Relaxed structures: PdCoOS

Biaxial strain was applied to PdCoOS in the (11-20) plane. Positive strain is tensile. The atoms and the rest of the lattice relaxed, so that the only stress is the imposed one.

PdCoOS (R3m), relaxed in WC (Quantum ESPRESSO):
{"group": "R3m", "cell": {"a": 3.015, "c": 19.107}, "sites": [["Co", "3a", 0, 0, 0.4951], ["O", "3a", 0, 0, 0.1097], ["Pd", "3a", 0, 0, 0.0057], ["S", "3a", 0, 0, 0.8895]]}

PdCoOS (R3m), relaxed in LAK (VASP):
{"group": "R3m", "cell": {"a": 3.136, "c": 19.429}, "sites": [["Co", "3a", 0, 0, 0.4936], ["O", "3a", 0, 0, 0.1107], ["Pd", "3a", 0, 0, 0.0066], ["S", "3a", 0, 0, 0.8891]]}

PdCoOS (R3m), relaxed in PBE (CP2K):
{"group": "R3m", "cell": {"a": 3.085, "c": 19.344}, "sites": [["Co", "3a", 0, 0, 0.4947], ["O", "3a", 0, 0, 0.1102], ["Pd", "3a", 0, 0, 0.0059], ["S", "3a", 0, 0, 0.8892]]}

PdCoOS (R3m), -2% biaxial strain in the (11-20) plane, relaxed in PBEsol (VASP):
{"group": "Cm", "cell": {"a": 5.12, "b": 3.083, "c": 6.46, "beta": 105.32}, "sites": [["Co", "2a", 0.4942, 0, 0.4837], ["O", "2a", 0.1054, 0, 0.3306], ["Pd", "2a", 0.0062, 0, 0.0174], ["S", "2a", 0.3942, 0.5, 0.6683]]}

PdCoOS (R3m), -2% biaxial strain in the (11-20) plane, relaxed in LAK (VASP):
{"group": "Cm", "cell": {"a": 5.323, "b": 3.188, "c": 6.59, "beta": 105.62}, "sites": [["Co", "2a", 0.4933, 0, 0.4807], ["O", "2a", 0.1084, 0, 0.3335], ["Pd", "2a", 0.0061, 0, 0.0192], ["S", "2a", 0.3922, 0.5, 0.6667]]}

PdCoOS (R3m), -2% biaxial strain in the (11-20) plane, relaxed in PBE (CP2K):
{"group": "Cm", "cell": {"a": 5.239, "b": 3.147, "c": 6.555, "beta": 105.45}, "sites": [["Co", "2a", 0.4942, 0, 0.4839], ["O", "2a", 0.107, 0, 0.3322], ["Pd", "2a", 0.0061, 0, 0.0174], ["S", "2a", 0.3927, 0.5, 0.6665]]}

PdCoOS (R3m), -1% biaxial strain in the (11-20) plane, relaxed in PBEsol (VASP):
{"group": "Cm", "cell": {"a": 5.172, "b": 3.049, "c": 6.526, "beta": 105.32}, "sites": [["Co", "2a", 0.4945, 0, 0.4841], ["O", "2a", 0.1075, 0, 0.3296], ["Pd", "2a", 0.006, 0, 0.0173], ["S", "2a", 0.392, 0.5, 0.669]]}

PdCoOS (R3m), -1% biaxial strain in the (11-20) plane, relaxed in LAK (VASP):
{"group": "Cm", "cell": {"a": 5.377, "b": 3.161, "c": 6.657, "beta": 105.62}, "sites": [["Co", "2a", 0.4935, 0, 0.4809], ["O", "2a", 0.1096, 0, 0.3327], ["Pd", "2a", 0.0063, 0, 0.0194], ["S", "2a", 0.3906, 0.5, 0.667]]}

PdCoOS (R3m), -1% biaxial strain in the (11-20) plane, relaxed in PBE (CP2K):
{"group": "Cm", "cell": {"a": 5.292, "b": 3.116, "c": 6.622, "beta": 105.45}, "sites": [["Co", "2a", 0.4944, 0, 0.4841], ["O", "2a", 0.1087, 0, 0.3314], ["Pd", "2a", 0.006, 0, 0.0174], ["S", "2a", 0.3909, 0.5, 0.6671]]}

PdCoOS (R3m), +1% biaxial strain in the (11-20) plane, relaxed in PBEsol (VASP):
{"group": "Cm", "cell": {"a": 5.276, "b": 2.984, "c": 6.658, "beta": 105.32}, "sites": [["Co", "2a", 0.495, 0, 0.4845], ["O", "2a", 0.1115, 0, 0.328], ["Pd", "2a", 0.0057, 0, 0.0175], ["S", "2a", 0.3878, 0.5, 0.6701]]}

PdCoOS (R3m), +1% biaxial strain in the (11-20) plane, relaxed in LAK (VASP):
{"group": "Cm", "cell": {"a": 5.486, "b": 3.112, "c": 6.791, "beta": 105.62}, "sites": [["Co", "2a", 0.0059, 0.5, 0.5193], ["O", "2a", 0.3883, 0.5, 0.6682], ["Pd", "2a", 0.4934, 0.5, 0.9796], ["S", "2a", 0.1123, 0, 0.3328]]}

PdCoOS (R3m), +1% biaxial strain in the (11-20) plane, relaxed in PBE (CP2K):
{"group": "Cm", "cell": {"a": 5.399, "b": 3.057, "c": 6.756, "beta": 105.45}, "sites": [["Co", "2a", 0.0049, 0.5, 0.5157], ["O", "2a", 0.3883, 0.5, 0.67], ["Pd", "2a", 0.4943, 0.5, 0.9823], ["S", "2a", 0.1124, 0, 0.332]]}

PdCoOS (R3m), +2% biaxial strain in the (11-20) plane, relaxed in PBEsol (VASP) (doubtful):
{"group": "Cm", "cell": {"a": 5.329, "b": 2.955, "c": 6.724, "beta": 105.32}, "sites": [["Co", "2a", 0.4953, 0, 0.4845], ["O", "2a", 0.1132, 0, 0.3274], ["Pd", "2a", 0.0056, 0, 0.0176], ["S", "2a", 0.386, 0.5, 0.6705]]}

PdCoOS (R3m), +2% biaxial strain in the (11-20) plane, relaxed in WC (Quantum ESPRESSO):
{"group": "Cm", "cell": {"a": 5.329, "b": 2.956, "c": 6.733, "beta": 105.3}, "sites": [["Co", "2a", 0.0044, 0.5, 0.5145], ["O", "2a", 0.3868, 0.5, 0.6721], ["Pd", "2a", 0.4946, 0.5, 0.9828], ["S", "2a", 0.1142, 0, 0.3306]]}

PdCoOS (R3m), +2% biaxial strain in the (11-20) plane, relaxed in LAK (VASP):
{"group": "Cm", "cell": {"a": 5.54, "b": 3.09, "c": 6.859, "beta": 105.62}, "sites": [["Co", "2a", 0.0056, 0.5, 0.5195], ["O", "2a", 0.3875, 0.5, 0.6686], ["Pd", "2a", 0.4933, 0.5, 0.979], ["S", "2a", 0.1136, 0, 0.333]]}

PdCoOS (R3m), +2% biaxial strain in the (11-20) plane, relaxed in PBE (CP2K):
{"group": "Cm", "cell": {"a": 5.453, "b": 3.03, "c": 6.823, "beta": 105.45}, "sites": [["Co", "2a", 0.0046, 0.5, 0.5156], ["O", "2a", 0.3871, 0.5, 0.6705], ["Pd", "2a", 0.4944, 0.5, 0.9821], ["S", "2a", 0.1139, 0, 0.3318]]}

PdCoOS (R3m), +2% biaxial strain in the (11-20) plane, other dimensions held, relaxed in PBEsol (VASP):
{"group": "Cm", "cell": {"a": 5.329, "b": 3.016, "c": 6.724, "beta": 105.32}, "sites": [["Co", "2a", 0.0048, 0.5, 0.5153], ["O", "2a", 0.3887, 0.5, 0.6715], ["Pd", "2a", 0.4943, 0.5, 0.9823], ["S", "2a", 0.1122, 0, 0.3309]]}

PdCoOS (R3m), +2% biaxial strain in the (11-20) plane, other dimensions held, relaxed in LAK (VASP):
{"group": "Cm", "cell": {"a": 5.54, "b": 3.136, "c": 6.859, "beta": 105.62}, "sites": [["Co", "2a", 0.494, 0, 0.4806], ["O", "2a", 0.1118, 0, 0.3321], ["Pd", "2a", 0.0069, 0, 0.0211], ["S", "2a", 0.3873, 0.5, 0.6662]]}

PdCoOS (R3m), +2% biaxial strain in the (11-20) plane, other dimensions held, relaxed in PBE (CP2K):
{"group": "Cm", "cell": {"a": 5.453, "b": 3.086, "c": 6.823, "beta": 105.45}, "sites": [["Co", "2a", 0.4952, 0, 0.4845], ["O", "2a", 0.1115, 0, 0.3305], ["Pd", "2a", 0.0058, 0, 0.018], ["S", "2a", 0.3875, 0.5, 0.667]]}
